Relaxed structures: BiFeO3

In BiFeO3, one Bi atom in 6 was replaced by Sn or Pb. All runs used one cell of 30 atoms, in which the atoms and the lattice relaxed.

Sn substituting for Bi in BiFeO3 (R3c), 1 in 6, spin-polarized, relaxed in PBEsol (VASP):
30
Lattice="2.7521 -4.7668 0 -5.5042 0 0 0 0 -13.7262" pbc="T T T"
Fe 0 -3.178 -12.959
O 1.247 -4.361 -12.075
O -1.648 -3.666 -12.075
O 0.402 -1.506 -12.075
Bi -2.752 -1.589 -11.533
Fe 0 0 -10.658
O -3.227 -3.072 -9.819
O -1.23 -1.259 -9.819
O -3.799 -0.436 -9.819
Bi 0 -3.178 -9.211
Fe -2.752 -1.589 -8.429
O 0.768 -4.702 -7.518
O -1.704 -3.081 -7.518
O 0.936 -1.75 -7.518
Sn 0 0 -6.747
Fe 0 -3.178 -6.125
O -1.242 -4.4 -5.255
O 1.679 -3.642 -5.255
O -0.438 -1.492 -5.255
Bi -2.752 -1.589 -4.64
Fe 0 0 -3.785
O -2.343 -3.095 -2.927
O -4.261 -1.19 -2.927
O -1.652 -0.482 -2.927
Bi 0 -3.178 -2.339
Fe -2.752 -1.589 -1.525
O -0.4 -4.687 -0.637
O 1.507 -2.77 -0.637
O -1.106 -2.077 -0.637
Bi 0 0 -0.052
